Monoclinic LiMgMnF6 from first principles

The starting structure is that of LiCaCoF6 (P-31c), with Co replaced by Mn, and Ca replaced by Mg.

Method
VASP relaxed the atoms and the lattice in PBE+U, with PBE PAW potentials (Li_sv, F, Mg, Mn_pv), a 520 eV cutoff, Gaussian smearing of 0.05 eV, U = 3.9 eV on Mn d and 5×5×3 k-points along the computed cell's own vectors. r2SCAN was run once at that geometry, with no U, from the same starting spins. The spins are collinear and spin–orbit coupling is left out, so no moment has an orbital part. An atom's moment is the part within a sphere round it, so the atoms' moments needn't add up to the cell's. In a test, such moments on V to Ni lay typically 0.2 to 0.4 μB from measured ordered moments. In a test, a search of spin orders like the one below ended with antiparallel spins for three in four known antiferromagnets, and with parallel ones for seven in eight ferromagnets.

Computing times, on virtual CPUs of a shared server
Method | k-points | Work | Runs | Total CPU time
PBE+U (VASP) | 5×5×3 | 1 cell of 18 atoms, relaxed | 30 | 14 h
r2SCAN (VASP) | 5×5×3 | 1 cell of 18 atoms, fixed geometry | 1 | 80 min
A total includes any relaxation, mostly from another method's geometry, and further runs for band edges, spin states, other properties or references, whose cells and meshes can differ.

The PBE+U formation energy is against the pure elements, each relaxed by the same method but with no U on Mn. It includes the fitted corrections of Wang et al. (2021) that the Materials Project uses: −0.462 eV for each F and −1.668 eV for each Mn. In a test on known compounds, such values lay typically 0.05 eV per atom from measured enthalpies, and over 0.18 in one case of ten. It doesn't show whether the crystal is stable against other compounds.

Structure
The crystal is monoclinic (C2/c). Its 18-atom cell in extended XYZ format, in Å:
18
Lattice="4.9908 -0.1011 0.0314 -2.5829 4.4737 -0.0628 0.0562 -0.0973 9.0288" pbc="T T T"
Li 0.061 2.974 2.217
Li 2.405 1.28 6.763
F 0.837 4.367 3.33
F -0.803 1.468 5.669
F 0.763 4.219 7.785
F -1.619 2.881 7.794
F 0.81 1.304 7.876
F 4.085 1.372 1.186
F 1.547 2.862 5.678
F 1.702 0.034 1.195
F 3.269 2.785 3.311
F 0.919 1.391 3.302
F -0.954 4.36 5.587
F 1.656 2.949 1.104
Mg 2.465 4.264 8.989
Mg 2.437 4.313 4.474
Mn 2.501 1.4 2.249
Mn -0.035 2.853 6.732

Spin moments in μB, in the same order of atoms:
PBE+U: 0.00 0.00 0.05 0.00 0.00 0.00 0.05 0.00 0.00 0.00 0.00 0.00 0.05 0.05 0.00 0.00 3.82 3.82
r2SCAN: 0.00 0.00 0.06 0.01 0.01 0.01 0.06 0.01 0.01 0.01 0.01 0.01 0.06 0.06 0.00 0.00 3.74 3.74

Results
Net spin moment of the 18-atom cell: PBE+U gives 8.00 μB, r2SCAN gives 8.00 μB
Formation energy: PBE+U gives −3.217 eV/atom
Volume: PBE+U gives 11.07 Å³ per atom

In PBE+U the state given has parallel spins, and a gap at the computed k-points. Its spins started with sizes of 5 μB on Mn. The crystal was first relaxed from a start with parallel spins, and one other pattern of signs was then tried at that geometry. The first state was taken further. The other had antiparallel spins that cancel, and lay 19 meV per atom of Mn above it. An order that wasn't tried may lie lower. While the symmetry was kept, the lowest of these states had partly filled d levels and no gap. So it was relaxed again with no symmetry, which lets the d orbitals fill otherwise. That lowered it by 51 meV per atom, and gave the structure and values here. The orders weren't compared again. Any distortions of under 0.02 Å were then averaged out. The crystal started in the space group P-31c and ended in C2/c. That change may belong to this one state at 0 K, and need not be seen in a sample.